Relaxed structures: Cd2HgTe3

Films of Cd2HgTe3 were cut with (010) or (100) faces. Each has the bulk's composition, and bare surfaces. Indices refer to the conventional cell of the ordered crystal (Pmn21). On the cubic axes of the simpler crystal in which Cd and Hg aren't told apart, (010) is of the type {110} and (100) is of the type {110}. The in-plane lattice was held at the bulk's, and all atoms relaxed.

Cd2HgTe3 (Pmn21), relaxed in r2SCAN+D3(BJ)-ATM:
{"group": "Pmn2_1", "cell": {"a": 4.627, "b": 13.859, "c": 6.518}, "sites": [["Cd", "2a", 0, 0.2503, 0.9997], ["Cd", "2a", 0, 0.5831, 0.0002], ["Hg", "2a", 0, 0.9164, 0.9994], ["Te", "2a", 0, 0.0835, 0.249], ["Te", "2a", 0, 0.4167, 0.2508], ["Te", "2a", 0, 0.7494, 0.251]]}

The (010) surface of Cd2HgTe3 (Pmn21), 13.8 Å film, relaxed in HSE06:
12
Lattice="6.5533 0 0 0 4.6479 0 0 0 24.4911" pbc="T T F"
Te 1.62 0 6.238
Hg 2.903 2.324 7.042
Cd 0.113 0 8.619
Te 5.028 2.324 8.839
Te 1.719 0 11.016
Cd 3.362 2.324 11.169
Cd 0.086 0 13.322
Te 4.995 2.324 13.475
Te 1.751 0 15.653
Cd 3.39 2.324 15.872
Hg 6.18 0 17.449
Te 4.896 2.324 18.253

The (010) surface of Cd2HgTe3 (Pmn21), 13.8 Å film, relaxed in PBEsol:
12
Lattice="6.4776 0 0 0 4.6036 0 0 0 24.4911" pbc="T T F"
Te 1.588 0 6.284
Hg 2.857 2.302 7.128
Cd 0.121 0 8.655
Te 4.982 2.302 8.894
Te 1.703 0 11.023
Cd 3.323 2.302 11.188
Cd 0.084 0 13.303
Te 4.942 2.302 13.468
Te 1.744 0 15.597
Cd 3.36 2.302 15.836
Hg 6.096 0 17.363
Te 4.827 2.302 18.207

The (010) surface of Cd2HgTe3 (Pmn21), 13.8 Å film, relaxed in r2SCAN:
12
Lattice="6.5505 0 0 0 4.6489 0 0 0 24.4911" pbc="T T F"
Te 1.611 0 6.233
Hg 2.884 2.324 7.077
Cd 0.12 0 8.619
Te 5.035 2.324 8.853
Te 1.725 0 11.012
Cd 3.365 2.324 11.177
Cd 0.089 0 13.314
Te 5 2.324 13.48
Te 1.759 0 15.638
Cd 3.395 2.324 15.873
Hg 6.159 0 17.414
Te 4.886 2.324 18.258

The (100) surface of Cd2HgTe3 (Pmn21), 9.2 Å film, relaxed in HSE06:
24
Lattice="13.9266 0 0 0 6.5533 0 0 0 19.9054" pbc="T T F"
Te 1.144 1.561 6.215
Te 10.448 1.602 6.241
Te 5.8 1.612 6.25
Cd 3.485 0.316 7.089
Cd 8.123 0.322 7.083
Hg 12.743 0.296 7.101
Hg 1.12 3.186 8.468
Cd 5.797 3.132 8.608
Cd 10.47 3.137 8.589
Te 3.47 4.768 8.909
Te 8.129 4.767 8.899
Te 12.763 4.791 8.95
Te 1.163 1.514 10.955
Te 5.798 1.49 11.007
Te 10.456 1.492 10.997
Cd 3.457 6.413 11.316
Cd 8.13 6.409 11.297
Hg 12.806 6.463 11.438
Hg 1.183 3.573 12.805
Cd 5.804 3.599 12.822
Cd 10.441 3.593 12.817
Te 12.783 4.837 13.69
Te 3.478 4.879 13.665
Te 8.127 4.888 13.655

The (100) surface of Cd2HgTe3 (Pmn21), 9.2 Å film, relaxed in PBEsol:
24
Lattice="13.7917 0 0 0 6.4776 0 0 0 19.9054" pbc="T T F"
Te 1.142 1.55 6.233
Te 5.742 1.603 6.272
Te 10.339 1.593 6.259
Cd 8.04 0.342 7.149
Hg 12.624 0.308 7.144
Cd 3.453 0.331 7.152
Hg 1.121 3.116 8.515
Cd 5.743 3.088 8.621
Cd 10.359 3.088 8.601
Te 3.442 4.706 8.935
Te 8.049 4.705 8.921
Te 12.637 4.719 8.964
Te 1.155 1.48 10.941
Te 5.743 1.466 10.984
Te 10.349 1.467 10.97
Cd 3.432 6.327 11.304
Cd 8.049 6.327 11.284
Hg 12.67 6.354 11.391
Hg 1.168 3.547 12.761
Cd 5.752 3.581 12.757
Cd 10.339 3.569 12.754
Te 3.453 4.832 13.647
Te 8.05 4.842 13.634
Te 12.65 4.789 13.673

The (100) surface of Cd2HgTe3 (Pmn21), 9.2 Å film, relaxed in r2SCAN:
24
Lattice="13.9257 0 0 0 6.5505 0 0 0 19.9054" pbc="T T F"
Te 1.148 1.53 6.186
Te 5.801 1.613 6.248
Te 10.448 1.602 6.232
Cd 3.492 0.331 7.127
Cd 8.125 0.343 7.117
Hg 12.738 0.298 7.141
Hg 1.098 3.21 8.393
Cd 5.797 3.123 8.61
Cd 10.478 3.128 8.582
Te 3.469 4.756 8.919
Te 8.132 4.756 8.902
Te 12.758 4.785 8.99
Te 1.168 1.51 10.915
Te 5.794 1.481 11.003
Te 10.457 1.481 10.986
Cd 3.448 6.403 11.323
Cd 8.128 6.399 11.296
Hg 12.828 6.486 11.512
Hg 1.188 3.573 12.765
Cd 5.801 3.618 12.789
Cd 10.434 3.607 12.779
Te 12.778 4.805 13.72
Te 3.478 4.877 13.673
Te 8.125 4.888 13.657

The (100) surface of Cd2HgTe3 (Pmn21), 9.2 Å film, relaxed in r2SCAN+D3(BJ)-ATM:
24
Lattice="13.8587 0 0 0 6.5174 0 0 0 19.9054" pbc="T T F"
Te 1.139 1.517 6.182
Te 5.771 1.608 6.247
Te 10.398 1.598 6.231
Cd 3.474 0.33 7.144
Cd 8.085 0.343 7.133
Hg 12.672 0.292 7.162
Hg 1.087 3.204 8.373
Cd 5.769 3.105 8.608
Cd 10.429 3.112 8.579
Te 3.45 4.728 8.932
Te 8.093 4.73 8.914
Te 12.695 4.761 9.014
Te 1.163 1.502 10.892
Te 5.766 1.471 10.992
Te 10.409 1.47 10.974
Cd 3.429 6.371 11.326
Cd 8.09 6.364 11.297
Hg 12.771 6.462 11.532
Hg 1.186 3.551 12.743
Cd 5.774 3.602 12.773
Cd 10.384 3.589 12.761
Te 12.72 4.775 13.724
Te 3.461 4.857 13.675
Te 8.087 4.867 13.659
